Monoclinic AlInGa4P4Sb2 from first principles

This crystal was derived from InGa2P2Sb (Imm2; itself made from GaP by substitution) by replacing 50% of the In by Al in an ordered pattern.

Method
HSE06: hybrid DFT (our DFT code), gave the structure
r2SCAN: meta-GGA DFT (our DFT code), relaxed for itself
PET-OMat-S: machine-learned potential, relaxed for itself

Computing times, on virtual CPUs of a shared AMD EPYC server
Method | k-points | One run
HSE06 (our DFT code) | 5×5×5 | 78 s on 6 CPUs
r2SCAN (our DFT code) | 5×5×5 | 2.3 min on 1 CPU
rSCAN (GPAW) | 5×5×5 | not given
B3LYP (our DFT code) | 3×3×3 | 79 s on 2 CPUs
PET-OMat-S | n/a | under 1 s on 1 CPU
One run is the wall time to compute the 12-atom cell from scratch, at fixed geometry with those k-points, plus any analysis of its bands, orbitals and charges, which differs between methods. Semilocal runs correct the energies, forces and stresses of B3LYP (our DFT code) for a coarse k-mesh, and a single run's time leaves them out.

Spin-orbit coupling is left out of the properties listed below, though the crystal holds Sb. The formation energy's elemental references include orthorhombic P.

Structure
The crystal is monoclinic (C2). Its primitive cell in POSCAR format:
AlInGa4P4Sb2
1.0
4.0733 0 -4.0587
-4.0738 0 -4.0591
2.0369 8.667 2.0296
P Ga Al In Sb
4 4 1 1 2
Direct
0.7603 0.4805 0.4802
0.2397 0.9997 0.4802
0.7461 0.839 0.1789
0.2539 0.3398 0.1789
0 0.0146 0.0292
0.5 0.5128 0.0257
0.5 0.1652 0.3304
0 0.6641 0.3282
0 0.3194 0.6388
0.5 0.8225 0.645
0.7631 0.1824 0.8423
0.2369 0.6599 0.8423

Properties
Band gap (eV): HSE06 gives 1.21, r2SCAN gives 0.86
Formation energy (eV/atom): HSE06 gives −0.355, r2SCAN gives −0.358, PET-OMat-S gives −0.257
Volume per atom (Å³): HSE06 gives 23.88, r2SCAN gives 23.83, PET-OMat-S gives 24.60
Bulk modulus (GPa): PET-OMat-S gives 60

In HSE06 the gap is direct in this ordered cell. vdW-DF3-opt1 typically makes a semiconductor's gap 1.2 eV too narrow. VdW-DF3-opt1 in the program Quantum ESPRESSO disagrees on the band gap, giving 0.38 eV. Local-orbital LDA in the program SIESTA disagrees on the band gap, giving 0.39 eV.

Stability
At 0 K, HSE06 finds no imaginary vibration at the zone centre.